Crystal record: Ba4Sr3Ca2 (C2/m)

The starting structure is a calculated one from the Alexandria database (agm005595577).

Method
Structure relaxed by r2SCAN in our DFT code. Also run on that structure: the hybrid HSE06 (our DFT code) and the hybrid HISS+SOC (our DFT code). Relaxed separately: PBEsol (our DFT code).

Computing times, on virtual CPUs of a shared AMD EPYC server
Method | k-points | One run
r2SCAN (our DFT code) | 5×5×4 | 1.7 min on 1 CPU
r2SCAN (VASP) | 5×5×4 | not given
PBEsol (our DFT code) | 5×5×4 | 50 s on 1 CPU
r2SCAN+SOC (our DFT code) | 5×5×4 | 63 s on 4 CPUs
HSE06 (our DFT code) | 5×5×4 | 54 s on 8 CPUs
HISS+SOC (our DFT code) | 5×5×4 | 3.5 min on 16 CPUs
One run is the wall time to compute the 9-atom cell from scratch, at fixed geometry with those k-points, plus any analysis of its bands, orbitals and charges, which differs between methods.

HSE06 tends to make a metal's bands too wide and its moments too large, so a GGA is often nearer to measurement. HISS+SOC tends to make a metal's bands too wide and its moments too large, so a GGA is often nearer to measurement. HISS is a doubly range-separated hybrid on PBE, with exact exchange only at middle range. The density of states is a broadened average over interpolated bands, and can be 20% or more from the value at the Fermi level itself.

Structure
The crystal is monoclinic (C2/m). Its primitive cell in extended XYZ format, in Å:
9
Lattice="9.9121 -3.4345 0.0442 9.9121 3.4345 0.0442 -2.8569 0 7.4334" pbc="T T T"
Ca 0.508 0 4.133
Ca 16.459 0 3.389
Sr 0 0 0
Sr 8.15 0 1.728
Sr 8.818 0 5.794
Ba 4.068 0 0.804
Ba 12.899 0 6.718
Ba 4.725 0 4.93
Ba 12.242 0 2.592

Stability
At 0 K, PBEsol finds no imaginary vibration at the zone centre. In r2SCAN it is unstable against its elements.

Properties
Property | Method and value
Formation energy (eV/atom) | r2SCAN gives 0.024, PBEsol gives 0.017
Volume per atom (Å³) | r2SCAN gives 56.33, PBEsol gives 51.35
Bulk modulus (GPa) | PBEsol gives 12
Density of states at E_F (states/eV per atom) | r2SCAN gives 1.41, HSE06 gives 1.23, PBEsol gives 1.37, HISS+SOC gives 1.24
Shear modulus (GPa) | PBEsol gives 6
Debye temperature from elasticity (K) | PBEsol gives 125
Highest phonon at Γ (cm⁻¹) | PBEsol gives 117

It has no band gap in r2SCAN. It has none in HSE06 or HISS+SOC either.